Relaxed structures: YInI6

Sheets with different numbers of (001) layers were taken from layered YInI6, stacked as in the bulk. Indices refer to the conventional cell of the ordered crystal (C2). Each sheet stands free in vacuum, and its atoms and in-plane lattice relaxed.

YInI6 (C2), relaxed in rVV10 (our DFT code):
{"group": "C2", "cell": {"a": 7.414, "b": 12.847, "c": 7.309, "beta": 109.34}, "sites": [["I", "4c", 0.2441, 0.3324, 0.7478], ["I", "4c", 0.2448, 0.1686, 0.2584], ["I", "4c", 0.2473, 0.4956, 0.255], ["In", "2a", 0, 0.3326, 0], ["Y", "2a", 0, 0.9996, 0]]}

YInI6 (C2), relaxed in r2SCAN+D3(BJ) (our DFT code):
{"group": "C2", "cell": {"a": 7.414, "b": 12.843, "c": 7.394, "beta": 109.13}, "sites": [["I", "4c", 0.2355, 0.1703, 0.2501], ["I", "4c", 0.2411, 0.335, 0.7556], ["I", "4c", 0.2457, 0.4915, 0.2472], ["In", "2a", 0, 0.3324, 0], ["Y", "2a", 0, 0.9996, 0]]}

A sheet of YInI6 (C2), 1 layer, relaxed in HSE06+D3 (VASP):
8
Lattice="7.49 0 0 -3.745 6.4866 0 0 0 16.5651" pbc="T T F"
I -1.108 2.213 6.558
I 2.372 4.402 6.558
I -1.264 6.321 6.558
In 0 4.312 8.283
Y 3.745 6.474 8.283
I 1.108 2.213 10.007
I -2.372 4.402 10.007
I 1.264 6.321 10.007

A sheet of YInI6 (C2), 1 layer, relaxed in rVV10 (our DFT code):
8
Lattice="7.4285 0 0 -3.7142 6.4333 0 0 0 16.5651" pbc="T T F"
I -1.188 2.173 6.519
I 2.416 4.299 6.519
I -1.228 6.357 6.519
In 0 4.276 8.283
Y 3.714 6.421 8.283
I 1.188 2.173 10.046
I -2.416 4.299 10.046
I 1.228 6.357 10.046

A sheet of YInI6 (C2), 1 layer, relaxed in r2SCAN+D3(BJ) (our DFT code):
8
Lattice="7.4413 0 0 -3.7207 6.4444 0 0 0 16.5651" pbc="T T F"
I -1.141 2.197 6.552
I 2.378 4.339 6.552
I -1.237 6.315 6.552
In 0 4.284 8.283
Y 3.721 6.432 8.283
I 1.141 2.197 10.013
I -2.378 4.339 10.013
I 1.237 6.315 10.013

A sheet of YInI6 (C2), 2 layers, relaxed in HSE06+D3 (VASP):
16
Lattice="7.4896 0 0 -3.7448 6.4814 0 0 0 23.4617" pbc="T T F"
I -1.092 2.21 6.419
I 2.381 4.398 6.427
I -1.255 6.32 6.423
In 0.01 4.308 8.146
Y -3.733 6.471 8.149
I 1.116 2.21 9.88
I -2.367 4.384 9.853
I 1.267 6.324 9.863
I 3.928 2.21 13.582
I -0.078 4.384 13.608
I 3.777 6.324 13.599
In -2.456 4.308 15.315
Y 1.287 6.471 15.313
I 6.136 2.21 17.043
I 2.662 4.398 17.035
I -1.191 6.32 17.039

A sheet of YInI6 (C2), 2 layers, relaxed in rVV10 (our DFT code):
16
Lattice="7.4207 0 0 -3.7104 6.4265 0 0 0 23.4617" pbc="T T F"
I -1.182 2.169 6.506
I 2.42 4.29 6.516
I -1.221 6.362 6.509
In 0.002 4.274 8.271
Y -3.703 6.418 8.275
I -2.417 4.276 10.019
I 1.223 6.36 10.033
I 1.193 2.167 10.056
I 3.805 2.167 13.406
I -0.006 4.276 13.443
I -3.646 6.36 13.428
In -2.426 4.274 15.19
Y 1.28 6.418 15.187
I 2.578 4.29 16.946
I -1.241 2.169 16.956
I -1.202 6.362 16.953

A sheet of YInI6 (C2), 2 layers, relaxed in r2SCAN+D3(BJ) (our DFT code):
16
Lattice="7.4282 0 0 -3.7141 6.4326 0 0 0 23.4617" pbc="T T F"
I -1.13 2.191 6.499
I 2.385 4.327 6.509
I -1.225 6.314 6.504
In 0.007 4.276 8.232
Y -3.704 6.424 8.238
I -2.373 4.313 9.946
I 1.149 2.192 9.978
I 1.234 6.313 9.961
I 3.854 2.192 13.483
I -0.052 4.313 13.516
I 3.769 6.313 13.5
In -2.433 4.276 15.23
Y 1.279 6.424 15.224
I 6.133 2.191 16.962
I 2.618 4.327 16.953
I -1.2 6.314 16.958

A sheet of YInI6 (C2), 3 layers, relaxed in HSE06+D3 (VASP):
24
Lattice="7.4907 0 0 -3.7453 6.4822 0 0 0 30.3583" pbc="T T F"
I -1.095 2.213 6.415
I 2.382 4.394 6.426
I -1.252 6.324 6.421
In 0.009 4.308 8.141
Y -3.734 6.474 8.142
I -2.371 4.379 9.838
I 1.116 2.212 9.873
I 1.263 6.329 9.85
I 3.941 2.211 13.446
I -0.064 4.375 13.49
I 3.792 6.335 13.474
In -2.446 4.307 15.179
Y 1.299 6.477 15.179
I 6.148 2.211 16.912
I 2.663 4.375 16.868
I -1.194 6.335 16.885
I 1.482 2.212 20.485
I -2.521 4.379 20.52
I 1.336 6.329 20.508
In 2.589 4.308 22.217
Y -1.159 6.474 22.217
I 3.694 2.213 23.943
I 0.217 4.394 23.932
I -3.64 6.324 23.938

A sheet of YInI6 (C2), 3 layers, relaxed in rVV10 (our DFT code):
24
Lattice="7.4173 0 0 -3.7087 6.4245 0 0 0 30.3583" pbc="T T F"
I -1.183 2.169 6.499
I 2.42 4.289 6.509
I -1.22 6.361 6.502
In 0.003 4.273 8.264
Y -3.702 6.417 8.268
I 1.194 2.167 10.049
I -2.415 4.276 10.014
I 1.222 6.359 10.028
I 3.808 2.164 13.395
I -0.001 4.271 13.44
I -3.639 6.367 13.42
In -2.422 4.272 15.179
Y 1.287 6.418 15.179
I 2.574 4.271 16.919
I -1.205 6.367 16.938
I -1.235 2.164 16.963
I 1.379 2.167 20.309
I -2.429 4.276 20.344
I 1.351 6.359 20.33
In 2.57 4.273 22.094
Y -1.143 6.417 22.09
I 0.153 4.289 23.85
I 3.756 2.169 23.859
I -3.624 6.361 23.857

A sheet of YInI6 (C2), 3 layers, relaxed in r2SCAN+D3(BJ) (our DFT code):
24
Lattice="7.426 0 0 -3.713 6.4311 0 0 0 30.3583" pbc="T T F"
I -1.132 2.191 6.477
I 2.384 4.326 6.487
I -1.225 6.314 6.482
In 0.007 4.276 8.209
Y -3.704 6.423 8.216
I -2.373 4.312 9.923
I 1.232 6.313 9.938
I 1.149 2.192 9.956
I 3.863 2.189 13.434
I -0.043 4.309 13.476
I 3.776 6.319 13.456
In -2.425 4.274 15.179
Y 1.288 6.425 15.179
I 6.139 2.189 16.924
I 2.619 4.309 16.883
I -1.2 6.319 16.902
I 1.427 2.192 20.403
I -2.477 4.312 20.435
I 1.344 6.313 20.42
In 2.569 4.276 22.149
Y -1.146 6.423 22.143
I 3.708 2.191 23.881
I 0.192 4.326 23.871
I -3.625 6.314 23.877
